Ti2CuAl (I4/mmm)

The starting structure is that of TiAl (P4/mmm), with 1/2 of the Al replaced by Cu in one ordered arrangement.

PBEsol: plane-wave DFT, gave the structure
PET-OMat-S: machine-learned potential, relaxed for itself

Computing times, on virtual CPUs of a shared Intel Xeon (Granite Rapids) server
Method | k-points | One run
PBEsol | 12×12×12 | 29 s on 1 CPU
r2SCAN | 12×12×12 | 71 s on 1 CPU
PET-OMat-S | n/a | under 1 s on 1 CPU
One run is the wall time to compute the 4-atom cell from scratch, at fixed geometry with those k-points, plus any analysis of its bands, orbitals and charges, which differs between methods.

The plasma energy is the unscreened one, from the bands' slopes on the Fermi surface, which was sampled on a fine grid of its own, and not on the k-mesh. It is not the plasmon's energy, which is shifted by transitions between bands. Among metals that have been measured, Drude fits to optical data mostly come within 10% of such values for simple and noble metals. They are up to about 40% lower for transition metals and their compounds, and lower still for strongly correlated ones. The mean over directions is a root mean square. The product ρλ of resistivity and mean free path follows from the Fermi surface alone, which was sampled on a fine grid of its own, and not on the k-mesh. It assumes one mean free path λ for all electrons, and gives neither ρ nor λ by itself. The smaller it is, the less resistivity a thin film's or wire's surfaces add. As a guide to real films it is rough: among metals that have been measured, fits to resistivity against thickness match it for some, and are larger for most, at times tenfold. The mean over directions is a harmonic one, and can be far from the value in any one direction: here the values in the basal plane and along c differ by a factor of up to 1.8.

Formation energy (eV/atom): PBEsol gives −0.257, PET-OMat-S gives −0.242
Volume per atom (Å³): PBEsol gives 14.68, PET-OMat-S gives 15.20
Drude plasma energy (mean over directions), in eV: PBEsol gives 5.07
Resistivity times mean free path, ρλ (mean over directions), in 10⁻¹⁶ Ω m²: PBEsol gives 7.14

It has no band gap in PBEsol, and the states at the Fermi level are mainly Ti d.

At 0 K, PBEsol finds almost no stiffness against one strain.

data_Ti2CuAl
_symmetry_space_group_name_H-M 'I4/mmm'
_symmetry_Int_Tables_number 139
_cell_length_a 3.86
_cell_length_b 3.86
_cell_length_c 7.88
_cell_angle_alpha 90
_cell_angle_beta 90
_cell_angle_gamma 90
loop_
_atom_site_label
_atom_site_fract_x
_atom_site_fract_y
_atom_site_fract_z
Al1 0 0 0
Ti1 0 0.5 0.25
Cu1 0 0 0.5